Relaxed structures: HfTaC2

Shear strain was applied to HfTaC2 between [001] and [010]. The strain is the decrease of the right angle between them, in hundredths of a radian. Indices refer to the conventional cell of the ordered crystal (Pm). On the cubic axes of the simpler crystal in which Hf and Ta aren't told apart, [001] is of the type <111> and [010] is of the type <110>. Only the atoms relaxed in the strained cells.

HfTaC2 (Pm), relaxed in PBE (VASP):
{"group": "Pm", "cell": {"a": 5.578, "b": 3.221, "c": 7.894, "beta": 90.09}, "sites": [["C", "1a", 0.0042, 0, 0.4957], ["C", "1a", 0.3332, 0, 0.1742], ["C", "1a", 0.6614, 0, 0.8301], ["C", "1b", 0.1714, 0.5, 0.8279], ["C", "1b", 0.4962, 0.5, 0.4975], ["C", "1b", 0.8335, 0.5, 0.1741], ["Hf", "1a", 0.0002, 0, 0.0001], ["Hf", "1b", 0.4997, 0.5, 0.0027], ["Hf", "1b", 0.8332, 0.5, 0.6633], ["Ta", "1a", 0.3343, 0, 0.6631], ["Ta", "1a", 0.6659, 0, 0.3369], ["Ta", "1b", 0.1668, 0.5, 0.3343]]}

HfTaC2 (Pm), +1.5% shear strain between [001] and [010], relaxed in r2SCAN (VASP):
12
Lattice="-0.0088 -0.0001 -5.5631 -0.0241 -3.2128 0 -7.872 -0.0591 0.0001" pbc="T T T"
C -6.523 -1.654 -4.637
Hf -2.669 -1.627 -4.636
Ta -5.249 -3.251 -3.704
C -1.342 -0.011 -3.68
Hf -7.868 -1.665 -2.78
C -3.971 -1.636 -2.761
C -6.53 -3.261 -1.853
Ta -2.655 -0.021 -1.86
C -1.366 -1.617 -0.953
Ta -5.255 -1.645 -0.927
C -3.968 -0.03 -0.023
Hf 0 0 -0.001

HfTaC2 (Pm), +1.5% shear strain between [001] and [010], relaxed in PBE (VASP):
12
Lattice="-0.0089 -0.0001 -5.5783 -0.0242 -3.2208 0 -7.8938 -0.0592 0" pbc="T T T"
C -6.539 -1.658 -4.649
Hf -2.677 -1.631 -4.648
Ta -5.264 -3.259 -3.714
C -1.347 -0.011 -3.69
Hf -7.889 -1.669 -2.788
C -3.983 -1.64 -2.768
C -6.546 -3.269 -1.859
Ta -2.663 -0.021 -1.865
C -1.372 -1.621 -0.956
Ta -5.269 -1.649 -0.931
C -3.981 -0.03 -0.023
Hf 0.001 0 -0.001

HfTaC2 (Pm), +3% shear strain between [001] and [010], relaxed in r2SCAN (VASP):
12
Lattice="-0.0088 -0.0001 -5.5631 -0.0482 -3.2128 0 -7.872 -0.1181 0.0001" pbc="T T T"
C -6.535 -1.702 -4.637
Hf -2.681 -1.647 -4.636
Ta -5.273 -3.289 -3.704
C -1.342 -0.022 -3.68
Hf -7.879 -1.724 -2.78
C -3.983 -1.666 -2.761
C -6.554 -3.308 -1.853
Ta -2.656 -0.042 -1.861
C -1.378 -1.628 -0.953
Ta -5.267 -1.683 -0.927
C -3.968 -0.06 -0.023
Hf 0 0 -0.001

HfTaC2 (Pm), +3% shear strain between [001] and [010], relaxed in PBE (VASP):
12
Lattice="-0.0089 -0.0001 -5.5783 -0.0483 -3.2208 0 -7.8938 -0.1184 0" pbc="T T T"
C -6.551 -1.706 -4.649
Hf -2.689 -1.652 -4.648
Ta -5.289 -3.297 -3.714
C -1.347 -0.023 -3.69
Hf -7.901 -1.729 -2.787
C -3.995 -1.671 -2.768
C -6.57 -3.316 -1.858
Ta -2.663 -0.042 -1.865
C -1.384 -1.632 -0.957
Ta -5.281 -1.687 -0.93
Hf -7.893 -0.118 -0.001
C -3.981 -0.06 -0.023

HfTaC2 (Pm), +4.5% shear strain between [001] and [010], relaxed in r2SCAN (VASP):
12
Lattice="-0.0088 -0.0002 -5.5631 -0.0723 -3.2128 0 -7.872 -0.1772 0.0001" pbc="T T T"
C -6.547 -1.75 -4.636
Hf -2.694 -1.668 -4.636
Ta -5.297 -3.328 -3.703
C -1.342 -0.034 -3.681
Hf -7.891 -1.784 -2.78
C -3.995 -1.696 -2.761
C -6.578 -3.356 -1.853
Ta -2.656 -0.061 -1.861
C -1.39 -1.638 -0.953
Ta -5.278 -1.722 -0.927
C -3.968 -0.09 -0.023
Hf 0 -0.001 -0.001

HfTaC2 (Pm), +4.5% shear strain between [001] and [010], relaxed in PBE (VASP):
12
Lattice="-0.0089 -0.0002 -5.5783 -0.0725 -3.2208 0 -7.8938 -0.1776 0" pbc="T T T"
C -6.563 -1.754 -4.649
Hf -2.702 -1.672 -4.649
Ta -5.313 -3.336 -3.714
C -1.347 -0.034 -3.69
Hf -7.913 -1.788 -2.787
C -4.007 -1.701 -2.768
C -6.594 -3.364 -1.858
Ta -2.663 -0.062 -1.866
C -1.396 -1.643 -0.957
Ta -5.292 -1.725 -0.93
Hf -7.893 -0.178 -0.001
C -3.981 -0.09 -0.024
